Relaxed structures: HfGeW2O10

In HfGeW2O10, every Ge atom was replaced by Si or Ti. Each began in the structure of HfGeW2O10, and the atoms and the lattice relaxed within its symmetry.

HfSiW2O10 (Pmm2), held on the lattice of HfGeW2O10, relaxed in PBEsol (VASP):
{"group": "Pmm2", "cell": {"a": 3.735, "b": 7.373, "c": 6.374}, "sites": [["Hf", "1a", 0, 0, 0.475], ["O", "1a", 0, 0, 0.1105], ["O", "1b", 0, 0.5, 0.9567], ["O", "1c", 0.5, 0, 0.4065], ["O", "1d", 0.5, 0.5, 0.5096], ["O", "2g", 0, 0.1754, 0.7344], ["O", "2g", 0, 0.3009, 0.3241], ["O", "2h", 0.5, 0.2525, 0.0228], ["Si", "1b", 0, 0.5, 0.4441], ["W", "2g", 0, 0.247, 0.0046]]}
